Relaxed structures: Pt2AgTe3

One point defect at a time was put into Pt2AgTe3: Te vacancy; Pt interstitial. The perfect cell has 36 atoms. Its lattice was held, and the atoms relaxed.

A neutral Te vacancy in Pt2AgTe3 (P-3m1), 36-atom cell, relaxed in r2SCAN:
35
Lattice="3.9827 -6.8982 -5.3678 -7.9654 0 -5.3678 3.9827 6.8982 -5.3678" pbc="T T T"
Pt -0.012 -0.015 -15.947
Te -2.139 -1.238 -12.138
Te 2.102 -1.181 -12.064
Te 0.021 2.507 -12.093
Pt -1.992 -3.476 -10.789
Pt -0.024 0.036 -10.819
Pt 1.994 -3.43 -10.729
Pt 3.992 0.002 -10.695
Pt -1.961 3.476 -10.738
Te -0.034 -2.347 -9.491
Te -2.077 1.219 -9.504
Te -1.878 -5.728 -9.436
Te 2.049 1.213 -9.444
Te -3.922 4.474 -9.398
Te 5.78 1.266 -9.283
Ag -3.929 -2.349 -9.073
Ag 3.999 -2.306 -9.009
Ag -0.01 4.613 -9.042
Ag -0.007 -4.634 -7.07
Ag -3.966 2.291 -7.083
Ag 3.992 2.325 -7.091
Te -2.104 -1.175 -6.719
Te 2.045 -1.22 -6.689
Te 0.017 2.441 -6.694
Te 3.943 -4.622 -6.64
Te 1.974 5.697 -6.572
Pt 1.977 -3.469 -5.353
Pt -1.956 -3.419 -5.366
Pt -3.976 -0.005 -5.372
Pt -0.023 0.013 -5.369
Pt 3.968 -0.023 -5.381
Pt 2.022 3.406 -5.312
Te -2.104 1.207 -4.066
Te 0.036 -2.375 -3.997
Te 2.069 1.126 -4.008

A neutral Te vacancy in Pt2AgTe3 (P-3m1), 36-atom cell, relaxed in PBEsol:
35
Lattice="3.9458 -6.8343 -5.1699 -7.8916 0 -5.1699 3.9458 6.8343 -5.1699" pbc="T T T"
Pt -0.012 -0.019 -15.397
Te -2.096 -1.202 -11.719
Te 0.032 2.486 -11.683
Te 2.068 -1.165 -11.65
Pt -1.978 -3.44 -10.394
Pt -0.023 0.052 -10.386
Pt -1.924 3.514 -10.352
Pt 1.956 -3.408 -10.331
Pt 3.968 -0.002 -10.302
Te -1.88 -5.68 -9.05
Te -0.043 -2.335 -9.063
Te -2.073 1.253 -9.096
Te 2.057 1.214 -9.02
Te -3.896 4.45 -9.003
Te 5.791 1.229 -8.935
Ag -3.902 -2.306 -8.719
Ag 3.938 -2.295 -8.668
Ag 0.031 4.565 -8.675
Ag 0.011 -4.589 -6.84
Ag -3.937 2.24 -6.833
Ag 3.965 2.323 -6.812
Te 3.916 -4.563 -6.494
Te -2.096 -1.17 -6.543
Te 2.03 -1.201 -6.503
Te 0.005 2.408 -6.49
Te 1.934 5.611 -6.413
Pt -1.91 -3.388 -5.172
Pt 1.978 -3.438 -5.174
Pt -3.999 -0.061 -5.207
Pt -0.034 0.003 -5.17
Pt 3.93 -0.005 -5.184
Pt 1.993 3.363 -5.102
Te -2.131 1.169 -3.882
Te 0.061 -2.368 -3.786
Te 2.046 1.109 -3.788

A neutral Pt interstitial in Pt2AgTe3 (P-3m1), 36-atom cell, relaxed in r2SCAN:
{"group": "R-3", "cell": {"a": 13.796, "c": 16.104}, "sites": [["Ag", "18f", 0.0006, 0.3347, 0.9409], ["Pt", "3a", 0, 0, 0], ["Pt", "3b", 0, 0, 0.5], ["Pt", "6c", 0, 0, 0.1731], ["Pt", "9d", 0, 0.5, 0.5], ["Pt", "18f", 0.0001, 0.5021, 0.8332], ["Te", "18f", 0.0004, 0.1785, 0.0827], ["Te", "18f", 0.0005, 0.1765, 0.7482], ["Te", "18f", 0.0009, 0.8268, 0.5822]]}

A neutral Pt interstitial in Pt2AgTe3 (P-3m1), 36-atom cell, relaxed in PBEsol:
{"group": "R-3", "cell": {"a": 13.669, "c": 15.51}, "sites": [["Ag", "18f", 0.0003, 0.3323, 0.2742], ["Pt", "3a", 0, 0, 0], ["Pt", "3b", 0, 0, 0.5], ["Pt", "6c", 0, 0, 0.1765], ["Pt", "9d", 0, 0.5, 0.5], ["Pt", "18f", 0.0002, 0.4976, 0.166], ["Te", "18f", 0.0006, 0.177, 0.7435], ["Te", "18f", 0.0011, 0.1807, 0.0798], ["Te", "18f", 0.0017, 0.8275, 0.5861]]}
